Relaxed structures: In3Al2N5

In In3Al2N5, one In atom in 12 (site 2 of 3) was replaced by Ti, Sn or Pb. All runs used one cell of 40 atoms, in which the atoms and the lattice relaxed.

Ti substituting for In (site 2 of 3) in In3Al2N5 (R3m), 1 in 12, relaxed in PBE:
{"group": "R3m", "cell": {"a": 6.73, "c": 41.867}, "sites": [["Al", "3a", 0, 0, 0.1994], ["Al", "3a", 0, 0, 0.4015], ["Al", "9b", 0.002, 0.501, 0.1985], ["Al", "9b", 0.0053, 0.5027, 0.4022], ["In", "3a", 0, 0, 0.004], ["In", "3a", 0, 0, 0.5966], ["In", "9b", 0.0008, 0.5004, 0.5978], ["In", "9b", 0.1671, 0.3343, 0.134], ["In", "9b", 0.1673, 0.3346, 0.3361], ["N", "3a", 0, 0, 0.0584], ["N", "3a", 0, 0, 0.2439], ["N", "3a", 0, 0, 0.4464], ["N", "3a", 0, 0, 0.6482], ["N", "3a", 0, 0, 0.8478], ["N", "9b", 0.0001, 0.5, 0.8526], ["N", "9b", 0.0019, 0.501, 0.6494], ["N", "9b", 0.0292, 0.5146, 0.4482], ["N", "9b", 0.167, 0.334, 0.3894], ["N", "9b", 0.1682, 0.3364, 0.5762], ["Ti", "3a", 0, 0, 0.8]]}

Sn substituting for In (site 2 of 3) in In3Al2N5 (R3m), 1 in 12, relaxed in PBE:
{"group": "R3m", "cell": {"a": 6.762, "c": 42.001}, "sites": [["Al", "3a", 0, 0, 0.1996], ["Al", "3a", 0, 0, 0.4016], ["Al", "9b", 0.0015, 0.5007, 0.4014], ["Al", "9b", 0.0042, 0.5021, 0.1993], ["In", "3a", 0, 0, 0.0031], ["In", "3a", 0, 0, 0.5974], ["In", "9b", 0.0001, 0.5, 0.5978], ["In", "9b", 0.1669, 0.3338, 0.336], ["In", "9b", 0.1678, 0.3356, 0.1341], ["N", "3a", 0, 0, 0.0568], ["N", "3a", 0, 0, 0.2439], ["N", "3a", 0, 0, 0.4464], ["N", "3a", 0, 0, 0.6488], ["N", "3a", 0, 0, 0.8511], ["N", "9b", 0.0006, 0.5003, 0.6492], ["N", "9b", 0.007, 0.5035, 0.447], ["N", "9b", 0.1667, 0.3335, 0.1862], ["N", "9b", 0.167, 0.334, 0.3892], ["N", "9b", 0.1674, 0.3349, 0.5769], ["Sn", "3a", 0, 0, 0.8]]}

Pb substituting for In (site 2 of 3) in In3Al2N5 (R3m), 1 in 12, spin-polarized, relaxed in PBE:
{"group": "R3m", "cell": {"a": 6.774, "c": 42.194}, "sites": [["Al", "3a", 0, 0, 0.5982], ["Al", "3a", 0, 0, 0.8005], ["Al", "9b", 0.0021, 0.501, 0.5993], ["Al", "9b", 0.1681, 0.3363, 0.1331], ["In", "3a", 0, 0, 0.4013], ["In", "3a", 0, 0, 0.998], ["In", "9b", 0.0006, 0.5003, 0.4024], ["In", "9b", 0.0016, 0.5008, 0.1994], ["In", "9b", 0.1672, 0.3344, 0.3306], ["N", "3a", 0, 0, 0.144], ["N", "3a", 0, 0, 0.3503], ["N", "3a", 0, 0, 0.5535], ["N", "3a", 0, 0, 0.7562], ["N", "3a", 0, 0, 0.9455], ["N", "9b", 0.0003, 0.5002, 0.147], ["N", "9b", 0.0011, 0.5005, 0.3512], ["N", "9b", 0.0103, 0.5052, 0.5546], ["N", "9b", 0.1668, 0.3335, 0.278], ["N", "9b", 0.1678, 0.3356, 0.0888], ["Pb", "3a", 0, 0, 0.1995]]}
